IrSnTe4 (C2)

This crystal was modelled from IrSnTe4 (C2/m) by rearranging the Sn and Ir atoms into a pattern of space group C2.

Method
r2SCAN: meta-GGA DFT (our DFT code), gave the structure
HSE06: hybrid DFT (our DFT code), at the r2SCAN geometry
PBEsol: plane-wave DFT (our DFT code), relaxed for itself

Computing times, on virtual CPUs of a shared Intel Xeon server
Method | k-points | One run
r2SCAN (our DFT code) | 5×5×5 | 4.3 min on 6 CPUs
r2SCAN (VASP) | 5×5×5 | not given
PBEsol (our DFT code) | 5×5×5 | 5.1 min on 4 CPUs
HSE06 (our DFT code) | 5×5×5 | 4.3 min on 16 CPUs
HISS (our DFT code) | 5×5×5 | 5.3 min on 16 CPUs
One run is the wall time to compute the 24-atom cell from scratch, at fixed geometry with those k-points, plus any analysis of its bands, orbitals and charges, which differs between methods.

HSE06 tends to make a metal's bands too wide and its moments too large, so a GGA is often nearer to measurement. The density of states is a broadened average over interpolated bands, and can be 20% or more from the value at the Fermi level itself.

Structure
Monoclinic, C2 (No. 5), with a = 14.340 Å, b = 8.262 Å, c = 13.490 Å, β = 121.9°
Sn 4c (0.2494, 0.252, 0.0013), 2b (0, 0.754, 1/2), 2a (0, 0.499, 0)
Ir 4c (0.2499, 0.498, 0.4988), 2b (0, 0.246, 1/2), 2a (0, 0.001, 0)
Te 4c (0.1522, 0.019, 0.6242), 4c (0.1446, 0.773, 0.1361), 4c (0.1495, 0.477, 0.6174), 4c (0.1440, 0.229, 0.1374), 4c (0.3787, 0.251, 0.6203), 4c (0.4107, 0.002, 0.1550), 4c (0.1106, 0.247, 0.3876), 4c (0.0844, 0.002, 0.8638)

Properties
Property | Method and value
Formation energy (eV/atom) | r2SCAN gives −0.239, PBEsol gives −0.217
Volume per atom (Å³) | r2SCAN gives 28.26, PBEsol gives 26.73
Density of states within 0.4 eV of E_F (states/eV per atom) | r2SCAN gives 0.40, HSE06 gives 0.34, PBEsol gives 0.40

It has no band gap in r2SCAN, and the states at the Fermi level are mainly Te p. It has none in HSE06 or HISS either.

Stability
At 0 K, the machine-learned potential PET-MAD-S 1.6 finds no imaginary vibration at the zone centre. In r2SCAN another ordering, of space group P2/m, lies 21 meV/atom lower.